Orthorhombic CdAuGa from first principles

This crystal was derived from CaAuGa (Pnma) by replacing Ca by Cd.

The geometry is from r2SCAN (VASP, 520 eV cutoff) under symmetry constraints. Values from PBEsol (GPAW) and the machine-learned potential SevenNet-l3i5 follow a separate relaxation.

Computing times, on virtual CPUs of a shared AMD EPYC server
Method | k-points | One run
r2SCAN (VASP) | 5×8×5 | not given
r2SCAN (GPAW) | 5×8×5 | 4.3 min on 8 CPUs
PBEsol (GPAW) | 5×8×5 | 2.1 min on 8 CPUs
SevenNet-l3i5 | n/a | under 1 s on 1 CPU
One run is the wall time to compute the 12-atom cell from scratch, at fixed geometry with those k-points, plus any analysis of its bands, orbitals and charges, which differs between methods.

The cell's proportions changed by 27% as it relaxed. The density of states is a broadened average over interpolated bands, and can be 20% or more from the value at the Fermi level itself.

The crystal is orthorhombic (Pnma). Its primitive cell in extended XYZ format, in Å:
12
Lattice="0 6.7663 0 0 0 3.9862 8.4755 0 0" pbc="T T T"
Cd 5.545 3.662 0.997
Cd 2.93 3.104 2.99
Cd 1.307 6.488 2.99
Cd 7.168 0.279 0.997
Ga 0.475 4.396 0.997
Ga 8 2.37 2.99
Ga 4.713 5.753 2.99
Ga 3.763 1.013 0.997
Au 3.002 5.235 0.997
Au 5.473 1.531 2.99
Au 7.24 4.914 2.99
Au 1.236 1.852 0.997

Method | Formation energy (eV/atom) | Volume per atom (Å³) | Bulk modulus (GPa) | Density of states within 0.4 eV of E_F (states/eV per atom)
r2SCAN | −0.184 | 19.05 | n/a | 0.29
PBEsol | −0.209 | 18.56 | n/a | 0.30
SevenNet-l3i5 | −0.184 | 19.95 | 68 | n/a

It has no band gap in r2SCAN.

At 0 K, SevenNet-l3i5 finds no imaginary vibration in a supercell of 24 atoms.